Relaxed structures: Ca2Zn3Ga4Al

One point defect at a time was put into Ca2Zn3Ga4Al: Ca vacancy; Zn vacancy (5-fold site); Zn-on-Ga antisite (site 2 of 3). The perfect cell has 40 atoms. Its lattice was held, and the atoms relaxed.

Ca2Zn3Ga4Al (P-4m2), relaxed in r2SCAN:
{"group": "P-4m2", "cell": {"a": 4.094, "c": 11.226}, "sites": [["Al", "1b", 0.5, 0.5, 0], ["Ca", "2g", 0, 0.5, 0.2533], ["Ga", "1c", 0.5, 0.5, 0.5], ["Ga", "1d", 0, 0, 0.5], ["Ga", "2g", 0, 0.5, 0.8588], ["Zn", "1a", 0, 0, 0], ["Zn", "2g", 0, 0.5, 0.6392]]}

Ca2Zn3Ga4Al (P-4m2), relaxed in PBEsol:
{"group": "P-4m2", "cell": {"a": 4.063, "c": 11.191}, "sites": [["Al", "1b", 0.5, 0.5, 0], ["Ca", "2g", 0, 0.5, 0.2532], ["Ga", "1c", 0.5, 0.5, 0.5], ["Ga", "1d", 0, 0, 0.5], ["Ga", "2g", 0, 0.5, 0.8578], ["Zn", "1a", 0, 0, 0], ["Zn", "2g", 0, 0.5, 0.6395]]}

A neutral Ca vacancy in Ca2Zn3Ga4Al (P-4m2), 40-atom cell, relaxed in r2SCAN:
39
Lattice="0 8.1886 0 -8.1886 0 0 4.0943 -4.0943 11.2258" pbc="T T T"
Zn -4.094 0.007 0.015
Zn -4.094 4.088 0.015
Al -6.155 6.141 0.01
Al -2.034 6.141 0.01
Ga -6.188 0.035 1.593
Ga -2.001 0.035 1.593
Ga -6.188 4.059 1.593
Ga -2.001 4.059 1.593
Ca -4.094 2.047 2.822
Ca 0 6.141 2.84
Ca -4.094 6.141 2.852
Zn -6.196 0.055 4.034
Zn -1.992 0.055 4.034
Zn -6.196 4.04 4.034
Zn -1.992 4.04 4.034
Ga -4.094 0.026 5.584
Ga 0 -0.009 5.64
Ga -6.13 2.047 5.64
Ga -2.058 2.047 5.64
Ga -4.094 4.068 5.584
Ga 0 4.103 5.64
Ga -2.019 6.141 5.594
Ga 2.019 6.141 5.594
Zn -4.094 -2.047 7.137
Zn 0 -2.047 7.2
Zn -4.094 2.047 7.191
Zn 0 2.047 7.191
Ca -2.046 -0.001 8.398
Ca 2.046 -0.001 8.398
Ca -2.046 4.095 8.398
Ca 2.046 4.095 8.398
Ga -4.094 -2.047 9.621
Ga 0 -2.047 9.648
Ga -4.094 2.047 9.631
Ga 0 2.047 9.662
Al -2.056 -2.047 11.211
Al 2.056 -2.047 11.211
Zn -4.094 0.005 11.195
Zn -4.094 4.089 11.195

A neutral Ca vacancy in Ca2Zn3Ga4Al (P-4m2), 40-atom cell, relaxed in PBEsol:
39
Lattice="0 8.1268 0 -8.1268 0 0 4.0634 -4.0634 11.191" pbc="T T T"
Zn -4.063 0.007 0.021
Zn -4.063 4.056 0.021
Al -6.109 6.095 0.015
Al -2.018 6.095 0.015
Ga -6.151 0.043 1.599
Ga -1.976 0.043 1.599
Ga -6.151 4.021 1.599
Ga -1.976 4.021 1.599
Ca -4.063 2.032 2.813
Ca -4.063 6.095 2.839
Ca 0 6.095 2.833
Zn -6.152 0.057 4.021
Zn -1.974 0.057 4.021
Zn -6.152 4.006 4.021
Zn -1.974 4.006 4.021
Ga -4.063 0.02 5.563
Ga 0 -0.005 5.628
Ga -2.039 2.032 5.628
Ga 2.039 2.032 5.628
Ga -4.063 4.044 5.563
Ga 0 4.069 5.628
Ga -2.01 6.095 5.572
Ga 2.01 6.095 5.572
Zn -4.063 -2.032 7.119
Zn 0 -2.032 7.177
Zn -4.063 2.032 7.169
Zn 0 2.032 7.181
Ca -2.031 -0.001 8.371
Ca 2.031 -0.001 8.371
Ca -2.031 4.064 8.371
Ca 2.031 4.064 8.371
Ga -4.063 -2.032 9.576
Ga 0 -2.032 9.604
Ga -4.063 2.032 9.589
Ga 0 2.032 9.628
Al -2.038 -2.032 11.168
Al 2.038 -2.032 11.168
Zn -4.063 0.006 11.152
Zn -4.063 4.057 11.152

A neutral Zn vacancy (5-fold site) in Ca2Zn3Ga4Al (P-4m2), 40-atom cell, relaxed in r2SCAN:
39
Lattice="0 8.1886 0 -8.1886 0 0 4.0943 -4.0943 11.2258" pbc="T T T"
Zn -4.094 4.108 0.024
Al -6.135 6.141 0.019
Al -2.054 6.141 0.019
Zn -4.094 8.174 0.024
Ga -6.163 0.014 1.592
Ga -2.025 0.014 1.592
Ga -6.163 4.08 1.592
Ga -2.025 4.08 1.592
Ca -4.094 2.047 2.828
Ca -4.094 6.141 2.807
Ca 0 6.141 2.832
Ca 0 2.047 2.854
Zn -6.159 0.022 4.065
Zn -2.029 0.022 4.065
Zn -6.159 4.073 4.065
Zn -2.029 4.073 4.065
Ga -4.094 -0.003 5.58
Ga -4.094 4.097 5.58
Ga -6.14 6.141 5.574
Ga -2.048 6.141 5.574
Ga 0 0.086 5.694
Ga -1.964 2.047 5.685
Ga 1.964 2.047 5.685
Ga 0 4.008 5.694
Zn -4.094 -2.047 7.155
Zn 0 -2.047 7.152
Zn -4.094 2.047 7.154
Ca -2.019 0.032 8.355
Ca 2.019 0.032 8.355
Ca -2.019 4.062 8.355
Ca 2.019 4.062 8.355
Ga -4.094 -2.047 9.612
Ga 0 -2.047 9.639
Ga -4.094 2.047 9.637
Ga 0 2.047 9.613
Al -2.052 -2.047 11.219
Al 2.052 -2.047 11.219
Zn -4.094 -0.003 11.212
Zn -4.094 4.097 11.212

A neutral Zn vacancy (5-fold site) in Ca2Zn3Ga4Al (P-4m2), 40-atom cell, relaxed in PBEsol:
39
Lattice="0 8.1268 0 -8.1268 0 0 4.0634 -4.0634 11.191" pbc="T T T"
Zn -4.063 4.086 0.01
Al -6.073 6.095 0.005
Al -2.054 6.095 0.005
Zn -4.063 8.104 0.01
Ga -6.113 0.01 1.596
Ga -2.014 0.01 1.596
Ga -6.113 4.053 1.596
Ga -2.014 4.053 1.596
Ca -4.063 2.032 2.819
Ca 0 2.032 2.833
Ca -4.063 6.095 2.81
Ca 0 6.095 2.819
Zn -6.12 0.028 4.053
Zn -2.007 0.028 4.053
Zn -6.12 4.036 4.053
Zn -2.007 4.036 4.053
Ga -4.063 0.003 5.562
Ga -4.063 4.06 5.562
Ga -6.099 6.095 5.556
Ga -2.028 6.095 5.556
Ga 0 0.097 5.7
Ga -1.939 2.032 5.69
Ga 1.939 2.032 5.69
Ga 0 3.966 5.7
Zn -4.063 -2.032 7.13
Zn 0 -2.032 7.135
Zn -4.063 2.032 7.138
Ca -2.014 0.021 8.333
Ca 2.014 0.021 8.333
Ca -2.014 4.042 8.333
Ca 2.014 4.042 8.333
Ga 0 2.032 9.509
Ga -4.063 -2.032 9.575
Ga 0 -2.032 9.598
Ga -4.063 2.032 9.6
Al -2.034 -2.032 11.185
Al 2.034 -2.032 11.185
Zn -4.063 -0.001 11.179
Zn -4.063 4.064 11.179

A neutral Zn-on-Ga antisite (site 2 of 3) in Ca2Zn3Ga4Al (P-4m2), 40-atom cell, relaxed in r2SCAN:
{"group": "I-4m2", "cell": {"a": 8.189, "c": 22.452}, "sites": [["Al", "8h", 0.2495, 0.2505, 0.75], ["Ca", "8i", 0, 0.2499, 0.377], ["Ca", "8i", 0, 0.2505, 0.8766], ["Ga", "2b", 0, 0, 0.5], ["Ga", "4f", 0, 0.5, 0.0008], ["Ga", "8g", 0.2463, 0.2463, 0], ["Ga", "8i", 0, 0.2502, 0.1795], ["Ga", "8i", 0, 0.2503, 0.6789], ["Zn", "2a", 0, 0, 0], ["Zn", "2c", 0, 0.5, 0.25], ["Zn", "2d", 0, 0.5, 0.75], ["Zn", "4e", 0, 0, 0.2502], ["Zn", "8i", 0, 0.2493, 0.0699], ["Zn", "8i", 0, 0.2506, 0.5688]]}

A neutral Zn-on-Ga antisite (site 2 of 3) in Ca2Zn3Ga4Al (P-4m2), 40-atom cell, relaxed in PBEsol:
{"group": "I-4m2", "cell": {"a": 8.127, "c": 22.382}, "sites": [["Al", "8h", 0.2495, 0.2505, 0.75], ["Ca", "8i", 0, 0.25, 0.377], ["Ca", "8i", 0, 0.2504, 0.8766], ["Ga", "2b", 0, 0, 0.5], ["Ga", "4f", 0, 0.5, 0.001], ["Ga", "8g", 0.2464, 0.2464, 0], ["Ga", "8i", 0, 0.2502, 0.179], ["Ga", "8i", 0, 0.2503, 0.6784], ["Zn", "2a", 0, 0, 0], ["Zn", "2c", 0, 0.5, 0.25], ["Zn", "2d", 0, 0.5, 0.75], ["Zn", "4e", 0, 0, 0.2502], ["Zn", "8i", 0, 0.2485, 0.07], ["Zn", "8i", 0, 0.2507, 0.5689]]}
